Relaxed structures: GeSi3

One point defect at a time was put into GeSi3: Si vacancy (site 8 of 9); Ge interstitial. The perfect cell has 36 atoms. Its lattice was held, and the atoms relaxed.

A neutral Si vacancy (site 8 of 9) in GeSi3 (P3m1), 36-atom cell, spin-polarized, relaxed in PBE (GPAW):
35
Lattice="-5.8814 -3.3956 0 0 6.7912 0 0 0 -19.1846" pbc="T T T"
Si -0.279 4.689 -18.019
Si -4.084 -2.198 -17.654
Si -2.099 1.24 -17.654
Si -4.152 0.133 -17.091
Si -0.169 0.05 -16.938
Si -2.088 3.517 -16.938
Ge -4.043 0.07 -14.581
Ge -0.086 0.024 -14.485
Ge -2.024 3.458 -14.485
Si -2.067 -1.071 -13.668
Si -3.99 2.302 -13.665
Si -0.068 2.304 -13.665
Ge -1.989 -1.116 -11.204
Ge -3.934 2.272 -11.21
Ge -0.014 2.271 -11.21
Si -0.007 4.532 -10.357
Si -3.934 -2.261 -10.349
Si -1.969 1.142 -10.349
Si -5.828 1.101 -7.952
Si -1.919 1.113 -7.956
Si -3.884 4.501 -7.956
Si -5.845 3.364 -7.172
Si -1.914 3.38 -7.172
Si -3.849 -0.042 -7.145
Ge -3.757 -0.095 -4.661
Ge -5.787 3.313 -4.711
Ge -1.841 3.355 -4.711
Si -5.768 -1.188 -3.887
Si -3.815 2.193 -3.887
Si -1.772 5.551 -3.69
Si -5.76 -1.123 -1.544
Si -3.868 2.154 -1.544
Si -1.681 5.498 -1.215
Si -1.847 1.115 -0.807
Si -3.85 4.438 -0.807

A neutral Ge interstitial in GeSi3 (P3m1), 36-atom cell, spin-polarized, relaxed in PBE (GPAW):
37
Lattice="-5.8814 -3.3956 0 0 6.7912 0 0 0 -19.1846" pbc="T T T"
Si -1.987 1.103 -17.607
Si -3.949 4.505 -17.607
Si -0.027 4.497 -17.607
Si -3.947 -0.019 -16.851
Si -1.994 3.368 -16.862
Si -0.018 6.764 -16.865
Ge -5.875 -3.392 -14.456
Ge -1.99 3.396 -14.45
Ge -3.934 0.013 -14.435
Si -1.957 -1.122 -13.674
Si -0.023 2.271 -13.663
Si -3.935 2.271 -13.584
Ge -1.923 5.671 -11.26
Ge -0.02 2.266 -11.242
Ge -3.927 2.237 -11.148
Si -3.888 4.543 -10.415
Si -1.957 1.106 -10.328
Si -0.017 4.504 -10.318
Ge -5.275 -1.739 -8.325
Si -2.697 5.117 -8.304
Si -2.075 1.054 -7.952
Si -0.03 4.425 -7.944
Si -3.972 0.03 -7.066
Si -1.918 3.278 -7.112
Si -0.253 6.605 -7.065
Ge -3.963 -0.082 -4.662
Ge -2.006 3.335 -4.706
Ge -0.057 6.722 -4.677
Si -3.965 2.2 -3.893
Si -0.058 2.197 -3.879
Si -2.002 5.584 -3.86
Si -3.961 2.216 -1.538
Si -0.04 2.212 -1.533
Si -2.004 5.605 -1.52
Si -1.999 1.084 -0.781
Si -3.963 4.48 -0.776
Si -0.038 4.478 -0.78
